Relaxed structures: LuH2

One point defect at a time was put into strained LuH2: H vacancy; Lu vacancy; H interstitial. The perfect cell has 24 atoms. Its lattice was held, and the atoms relaxed.

A neutral H vacancy in LuH2 (I4/mmm), under -2% of biaxial strain in the (001) plane, 24-atom cell, relaxed in PBEsol (GPAW):
{"group": "I-4m2", "cell": {"a": 6.878, "c": 10.075}, "sites": [["H", "2b", 0, 0, 0.5], ["H", "2c", 0, 0.5, 0.25], ["H", "2d", 0, 0.5, 0.75], ["H", "4e", 0, 0, 0.2518], ["H", "4f", 0, 0.5, 0.5007], ["H", "8g", 0.2486, 0.2486, 0.5], ["H", "8h", 0.2496, 0.2504, 0.75], ["Lu", "8i", 0, 0.2499, 0.8748], ["Lu", "8i", 0, 0.2506, 0.375]]}

A neutral Lu vacancy in LuH2 (I4/mmm), under -2% of biaxial strain in the (001) plane, 24-atom cell, relaxed in PBEsol (GPAW):
{"group": "I-4m2", "cell": {"a": 6.878, "c": 10.075}, "sites": [["H", "8i", 0, 0.2199, 0.1099], ["H", "8i", 0, 0.2507, 0.3754], ["H", "8i", 0, 0.2535, 0.6269], ["H", "8i", 0, 0.2562, 0.8722], ["Lu", "2d", 0, 0.5, 0.75], ["Lu", "4e", 0, 0, 0.2529], ["Lu", "8g", 0.2467, 0.2467, 0.5]]}

A neutral H interstitial in LuH2 (I4/mmm), under -2% of biaxial strain in the (001) plane, 24-atom cell, relaxed in PBEsol (GPAW):
{"group": "I4/mmm", "cell": {"a": 6.878, "c": 10.075}, "sites": [["H", "2a", 0, 0, 0], ["H", "16n", 0, 0.2498, 0.3753], ["H", "16n", 0, 0.2553, 0.1279], ["Lu", "4d", 0, 0.5, 0.25], ["Lu", "4e", 0, 0, 0.2496], ["Lu", "8h", 0.2488, 0.2488, 0]]}
